LaMnNiSi2 (I-4m2)

This crystal was derived from LaFeRhSi2 (I-4m2) by replacing Rh by Mn, then replacing Mn by Ni, then replacing Fe by Mn.

Structure relaxed by r2SCAN in our DFT code. Also run on that structure: LDA+SOC (VASP). Relaxed separately: the hybrid HSE06 (our DFT code) and PBEsol (our DFT code).

Computing times, on virtual CPUs of a shared Intel Xeon server
Method | k-points | One run
r2SCAN (our DFT code) | 9×9×9 | 2 min on 1 CPU
PBEsol (our DFT code) | 9×9×9 | 82 s on 1 CPU
LDA+SOC (VASP) | 9×9×9 | not given
r2SCAN+rVV10 (our DFT code) | 9×9×9 | 1.8 min on 1 CPU
HSEsol (our DFT code) | 7×7×7 | 3.7 min on 2 CPUs
HSE06 (our DFT code) | 7×7×7 | 3.8 min on 2 CPUs
RPA@r2SCAN (VASP) | n/a | not given
One run is the wall time to compute the 5-atom cell from scratch, at fixed geometry with those k-points, plus any analysis of its bands, orbitals and charges, which differs between methods. The RPA's time for a cell covers about twenty starts of its program, on the primitive cell and several k-meshes, which count as one run.

The properties listed below are for a state with no moment on Mn or Ni. The formation energy's elemental references include antiferromagnetic fcc Mn. HSE06 tends to make a metal's bands too wide and its moments too large, so a GGA is often nearer to measurement. The density of states is a broadened average over interpolated bands, and can be 20% or more from the value at the Fermi level itself.

The crystal is tetragonal (I-4m2). Its primitive cell in extended XYZ format, in Å:
5
Lattice="-4.0356 0 0 0 4.0356 0 -2.0178 2.0178 -5.0577" pbc="T T T"
Si -2.018 2.018 -1.412
Si -4.036 4.036 -3.645
Mn -4.036 2.018 -2.529
Ni -2.018 4.036 -2.529
La 0 0 0

Property | r2SCAN | HSE06 | PBEsol | LDA+SOC
Formation energy (eV/atom) | −0.564 | −0.332 | −0.672 | n/a
Volume per atom (Å³) | 16.47 | 16.32 | 15.97 | n/a
Bulk modulus (GPa) | n/a | 120 | 127 | n/a
Density of states at E_F (states/eV per atom) | 0.67 | 0.39 | 0.79 | 0.83
Shear modulus (GPa) | n/a | 88 | 79 | n/a
Debye temperature from elasticity (K) | n/a | 485 | 459 | n/a
Highest phonon at Γ (cm⁻¹) | 400 | 399 | 403 | n/a

It has no band gap in r2SCAN, and the states at the Fermi level are mainly Mn d and La d. It has none in HSEsol or HSE06 either.

At 0 K, r2SCAN finds no imaginary vibration at the zone centre. The RPA's numerical error is about 5 meV per atom in a crystal with a clear gap and 15 in one without, or at times three times that, so it doesn't resolve smaller differences. Its formation energies count from magnetic elements whose own energies can be 0.1 to 0.2 eV per atom off. In RPA@r2SCAN (VASP), at the r2SCAN geometry, this crystal's formation energy from the elements is −0.583 eV/atom.